Computed properties of CsRbPtCl3Br3 (R3m)

This crystal was built from Rb2PtCl3Br3 (R3m; itself made from Rb2PtCl6 by substitution) by replacing 50% of the Rb by Cs in an ordered pattern.

The geometry is from PBE (our DFT code, 420 eV cutoff) under symmetry constraints. Single-point runs followed with the hybrid HSE06@PBE (GPAW). Values from the machine-learned potential PET-OMAD-S follow a separate relaxation.

Computing times, on virtual CPUs of a shared Intel Xeon (Granite Rapids) server
Method | k-points | One run
PBE (our DFT code) | 4×4×4 | 65 s on 1 CPU
r2SCAN+D3(BJ) (our DFT code) | 4×4×4 | 41 s on 1 CPU
HSE06@PBE (GPAW) | 3×3×3 | not given
PET-OMAD-S | n/a | under 1 s on 1 CPU
One run is the wall time to compute the 9-atom cell from scratch, at fixed geometry with those k-points, plus any analysis of its bands, orbitals and charges, which differs between methods.

The HSE06@PBE k-mesh misses a band edge, which was reached by a step of 0.19 eV along the PBE bands. Spin-orbit coupling is left out of the properties listed below, though the crystal holds Pt. The formation energy's elemental references include the Br2 molecule.

The crystal is trigonal (R3m). Its primitive cell in POSCAR format:
CsRbPtCl3Br3
1.0
3.7703 2.1768 6.2044
-3.7703 2.1768 6.2044
0 -4.3536 6.2044
Cl Br Cs Rb Pt
3 3 1 1 1
Direct
0.777 0.2206 0.777
0.2206 0.777 0.777
0.777 0.777 0.2206
0.7645 0.2316 0.2316
0.2316 0.7645 0.2316
0.2316 0.2316 0.7645
0.2484 0.2484 0.2484
0.7508 0.7508 0.7508
0.9984 0.9984 0.9984

Property | Method and value
Band gap (eV) | PBE gives 1.68, HSE06@PBE gives 2.80
Formation energy (eV/atom) | PBE gives −1.216, PET-OMAD-S gives −1.238
Volume per atom (Å³) | PBE gives 33.95, PET-OMAD-S gives 30.61
Bulk modulus (GPa) | PBE gives 9, PET-OMAD-S gives 10

In PBE the gap is nearly direct; the valence edge is mainly Br p and Cl p; the conduction edge is mainly Pt d and Cl p.

At 0 K, PBE finds a vibration that is very soft or unstable.